Magnetic moments of Ba2MgNi4Ge4 (Cmcm)

The starting structure is that of Ba2MgIr4Ge4 (Cmcm), with Ir replaced by Ni.

VASP relaxed the atoms and the lattice in PBE, with PBE PAW potentials (Mg, Ni_pv, Ge_d, Ba_sv_GW), a 520 eV cutoff, Gaussian smearing of 0.1 eV and 5×5×3 k-points along the computed cell's own vectors. The spins are collinear and spin–orbit coupling is left out, so no moment has an orbital part. An atom's moment is the part within a sphere round it, so the atoms' moments needn't add up to the cell's.

Computing times, on virtual CPUs of a shared Intel Xeon server
Method | k-points | Work | Runs | Total CPU time
PBE (VASP) | 5×5×3 | 1 cell of 22 atoms, relaxed | 4 | 7.9 h
A total includes any relaxation, mostly from another method's geometry, and further runs for band edges, spin states, other properties or references, whose cells and meshes can differ.

The PBE formation energy is against the pure elements, each relaxed by the same method, and has no fitted corrections. In a test on known compounds, such values lay typically 0.05 eV per atom from measured enthalpies, and over 0.18 in one case of ten. It doesn't show whether the crystal is stable against other compounds.

Property | Method and value
Net spin moment of the 22-atom cell | PBE gives 0.00 μB
Formation energy | PBE gives −0.484 eV/atom
Volume | PBE gives 19.24 Å³ per atom

In PBE the state given has no atom with a moment of 0.1 μB or more, and no gap or one of under 0.1 eV. Its spins started with sizes of 1.5 μB on Ni. The crystal was first relaxed from a start with parallel spins, and two other patterns of signs were then tried at that geometry. Both ended with much the same moments as the first. An order that wasn't tried may lie lower. The relaxation kept the symmetry of the atoms and their starting spins. Any distortions of under 0.02 Å were then averaged out.

The crystal is orthorhombic (Cmcm). Its 22-atom cell in fractional coordinates:
a, b, c = 6.416, 6.416, 11.264 Å; α, β, γ = 90°, 90°, 65.89°
Mg 0.9753 0.0247 0.25
Mg 0.0247 0.9753 0.75
Ni 0.7578 0.4921 0.25
Ni 0.4921 0.7578 0.75
Ni 0.2422 0.5079 0.75
Ni 0.5079 0.2422 0.25
Ni 0.3262 0.6738 0.3642
Ni 0.6738 0.3262 0.6358
Ni 0.3262 0.6738 0.1358
Ni 0.6738 0.3262 0.8642
Ge 0.1074 0.5192 0.25
Ge 0.5192 0.1074 0.75
Ge 0.8926 0.4808 0.75
Ge 0.4808 0.8926 0.25
Ge 0.6624 0.3376 0.4259
Ge 0.3376 0.6624 0.5741
Ge 0.6624 0.3376 0.0741
Ge 0.3376 0.6624 0.9259
Ba 0.2067 0.2067 0.5
Ba 0.2067 0.2067 0
Ba 0.7933 0.7933 0.5
Ba 0.7933 0.7933 0

Spin moments in μB, in the same order of atoms:
PBE: 0.00 0.00 0.00 0.00 0.00 0.00 0.00 0.00 0.00 0.00 0.00 0.00 0.00 0.00 0.00 0.00 0.00 0.00 0.00 0.00 0.00 0.00